Monoclinic Mg2Pb5S5Se2 from first principles

Mg2Pb5S5Se2 was modelled from Mg2Cd5S5Se2 (Cm; itself made from CdS by substitution) by replacing Cd by Pb.

r2SCAN: meta-GGA DFT (VASP), gave the structure
HSE06: hybrid DFT (VASP), at the r2SCAN geometry

Computing times, on virtual CPUs of a shared Intel Xeon server
Method | k-points | One run
r2SCAN (VASP) | 6×6×2 | 4.8 min on 16 CPUs
TPSS (VASP) | 6×6×2 | 8.5 min on 4 CPUs
TASK (VASP) | 6×6×2 | 12 min on 4 CPUs
HSE06 (VASP) | 4×4×1 | 8.5 min on 16 CPUs
One run is the wall time to compute the 14-atom cell from scratch, at fixed geometry with those k-points, plus any analysis of its bands, orbitals and charges, which differs between methods.

An atom moved by 0.9 Å as the cell relaxed, so its bonds may not be those that it was built with. The cell's proportions changed by 98% as it relaxed. Spin-orbit coupling is left out of the properties listed below, though the crystal holds Pb. The formation energy's elemental references include the S8 molecule. Optical values are for the mean permittivity over polarisations, from direct transitions, broadened by 0.1 eV or more, and lack excitons, local fields and phonons. They have a k-mesh of their own (8×8×4), which can leave them a few per cent off. For HSE06 they come from the transitions of r2SCAN, all moved by the difference between the direct gaps, which can jump by a few tenths of an eV where that gap changes its k-point or its bands. The onset of absorption is not the band gap. In tests on known crystals, it was typically 23% too low in PBEsol and 8% too low in r2SCAN, but 9% too high with the hybrid HSE06.

data_Mg2Pb5S5Se2
_symmetry_space_group_name_H-M 'Cm'
_symmetry_Int_Tables_number 8
_cell_length_a 18.135
_cell_length_b 4.087
_cell_length_c 10.068
_cell_angle_alpha 90
_cell_angle_beta 110.91
_cell_angle_gamma 90
loop_
_atom_site_label
_atom_site_fract_x
_atom_site_fract_y
_atom_site_fract_z
Mg1 0.9744 0 0.9539
Mg2 0.4148 0 0.2291
S1 0.4171 0 0.768
S2 0.9784 0 0.4107
S3 0.5287 0 0.1344
S4 0.2925 0 0.3073
S5 0.8478 0 0.0381
Se1 0.1119 0 0.8839
Se2 0.6954 0 0.5806
Pb1 0.5492 0 0.6586
Pb2 0.1128 0 0.3469
Pb3 0.7065 0 0.1025
Pb4 0.2741 0 0.8151
Pb5 0.8464 0 0.521

Band gap (eV): r2SCAN gives 0.90, HSE06 gives 1.09
Formation energy (eV/atom): r2SCAN gives −0.900
Volume per atom (Å³): r2SCAN gives 24.90
Onset of strong absorption (10 per μm), in eV: r2SCAN gives 2.32, HSE06 gives 2.50

In r2SCAN the gap is indirect; the valence edge is mainly S p and Pb s. TASK in the program VASP disagrees on the band gap, giving 1.59 eV. PBEsol in the program VASP disagrees on the band gap, giving 0.46 eV.

At 0 K, the machine-learned potential PET-OMat-S finds no imaginary vibration at the zone centre.